Relaxed structures: W2CoNi

In W2CoNi, every W atom was replaced by Mo or Ta. Each began in the structure of W2CoNi, and the atoms and the lattice relaxed within its symmetry.

Mo2CoNi (Pmmm), relaxed in r2SCAN:
{"group": "Pmmm", "cell": {"a": 2.623, "b": 3.717, "c": 5.24}, "sites": [["Co", "1h", 0.5, 0.5, 0.5], ["Mo", "2q", 0, 0, 0.2528], ["Ni", "1f", 0.5, 0.5, 0]]}

Ta2CoNi (Pmmm), relaxed in r2SCAN:
{"group": "Pmmm", "cell": {"a": 2.774, "b": 3.662, "c": 5.485}, "sites": [["Co", "1h", 0.5, 0.5, 0.5], ["Ni", "1f", 0.5, 0.5, 0], ["Ta", "2q", 0, 0, 0.2528]]}

Ta2CoNi (Pmmm), held on the lattice of W2CoNi, relaxed in PBEsol:
{"group": "Pmmm", "cell": {"a": 2.635, "b": 3.696, "c": 5.268}, "sites": [["Co", "1h", 0.5, 0.5, 0.5], ["Ni", "1f", 0.5, 0.5, 0], ["Ta", "2q", 0, 0, 0.2524]]}

Ta2CoNi (Pmmm), held on the lattice of W2CoNi, relaxed in r2SCAN:
{"group": "Pmmm", "cell": {"a": 2.643, "b": 3.714, "c": 5.28}, "sites": [["Co", "1h", 0.5, 0.5, 0.5], ["Ni", "1f", 0.5, 0.5, 0], ["Ta", "2q", 0, 0, 0.2526]]}
